Computed properties of HfZr3Ta4Nb4 (Cm)

HfZr3Ta4Nb4 was derived from TiTaNb (P3m1) by replacing Ti by Hf, then replacing 75% of the Hf by Zr in an ordered pattern.

Structure relaxed by r2SCAN in the program VASP. Relaxed separately: PBEsol (VASP) and the machine-learned potential PET-OMat-S.

Computing times, on virtual CPUs of a shared Intel Xeon server
Method | k-points | One run
r2SCAN (VASP) | 7×7×7 | 4.7 min on 16 CPUs
PBEsol (VASP) | 7×7×7 | 2.7 min on 8 CPUs
PET-OMat-S | n/a | under 1 s on 1 CPU
One run is the wall time to compute the 12-atom cell from scratch, at fixed geometry with those k-points, plus any analysis of its bands, orbitals and charges, which differs between methods.

The density of states is a broadened average over interpolated bands, and can be 20% or more from the value at the Fermi level itself.

The crystal is monoclinic, Cm (No. 8), with a = 14.513 Å, b = 4.743 Å, c = 8.227 Å, β = 124.5°. Its sites are Zr 2a (0.0006, 0, 0.000), 2a (0.2508, 0, 0.253), 2a (0.7499, 0, 0.748); Hf 2a (0.5004, 0, 0.500); Nb 2a (0.5832, 0, 1/4), 2a (0.8383, 0, 0.503), 2a (0.0855, 0, 0.752), 2a (0.3361, 0, 0.004); Ta 2a (0.1463, 0, 0.481), 2a (0.3997, 0, 0.733), 2a (0.6486, 0, 0.980), 2a (0.8986, 0, 0.233).

At 0 K, PET-OMat-S finds no imaginary vibration in a supercell of 24 atoms. In r2SCAN it is unstable against its elements.

Formation energy (eV/atom): r2SCAN gives 0.081, PBEsol gives 0.071, PET-OMat-S gives 0.067
Volume per atom (Å³): r2SCAN gives 19.44, PBEsol gives 18.83, PET-OMat-S gives 19.62
Bulk modulus (GPa): PET-OMat-S gives 136
Density of states within 0.4 eV of E_F (states/eV per atom): r2SCAN gives 1.26, PBEsol gives 1.33

It has no band gap in r2SCAN, and the states at the Fermi level are mainly Nb d and Ta d.